Crystal record: Cs2Zn2SbP (P-6m2)

Cs2Zn2SbP was modelled from CsZnAs (P63/mmc) by making a 1 + 1 superlattice of As and P (0001) planes (on the ordered crystal's own axes), then replacing As by Sb.

Method
We optimised the atoms and lattice with plane-wave r2SCAN in VASP, keeping the symmetry. We then ran the hybrid HSE06 (VASP) on the result. For comparison we relaxed it with PBEsol (GPAW).

Computing times, on virtual CPUs of a shared Intel Xeon server
Method | k-points | One run
r2SCAN (VASP) | 10×10×3 | not given
PBEsol (GPAW) | 10×10×3 | 3.3 min on 2 CPUs
TPSS (VASP) | 10×10×3 | not given
HSE06 (VASP) | 6×6×2 | not given
One run is the wall time to compute the 6-atom cell from scratch, at fixed geometry with those k-points, plus any analysis of its bands, orbitals and charges, which differs between methods.

Spin-orbit coupling is left out of the properties listed below, though the crystal holds Sb. The formation energy's elemental references include orthorhombic P. Optical values are for the mean permittivity over polarisations, from direct transitions, broadened by 0.1 eV or more, and lack excitons, local fields and phonons. They have a k-mesh of their own (16×16×6), which can leave them a few per cent off. For HSE06 they come from the transitions of r2SCAN, all moved by the difference between the direct gaps, which can jump by a few tenths of an eV where that gap changes its k-point or its bands. The onset of absorption is not the band gap. In tests on known crystals, it was typically 23% too low in PBEsol and 8% too low in r2SCAN, but 9% too high with the hybrid HSE06.

Structure
data_Cs2Zn2SbP
_symmetry_space_group_name_H-M 'P-6m2'
_symmetry_Int_Tables_number 187
_cell_length_a 4.364
_cell_length_b 4.364
_cell_length_c 11.894
_cell_angle_alpha 90
_cell_angle_beta 90
_cell_angle_gamma 120
loop_
_atom_site_label
_atom_site_fract_x
_atom_site_fract_y
_atom_site_fract_z
Zn1 0.6667 0.3333 0
Zn2 0.3333 0.6667 0.5
P1 0.6667 0.3333 0.5
Sb1 0.3333 0.6667 0
Cs1 0 0 0.2599

Properties
Property | Method and value
Band gap (eV) | r2SCAN gives 0.03, HSE06 gives 0.42, PBEsol gives 0.00
Formation energy (eV/atom) | r2SCAN gives −0.458, PBEsol gives −0.334
Volume per atom (Å³) | r2SCAN gives 32.70, PBEsol gives 31.55
Onset of strong absorption (10 per μm), in eV | r2SCAN gives 1.71, HSE06 gives 1.93
Reflectance at 589 nm (%) | r2SCAN gives 30.4, HSE06 gives 29.1, PBEsol gives 33.0
Refractive index at 589 nm | r2SCAN gives 3.15, HSE06 gives 3.23, PBEsol gives 3.38

The r2SCAN gap is so narrow that the bands may be crossed or inverted.

Stability
At 0 K, PBEsol finds no imaginary vibration at the zone centre.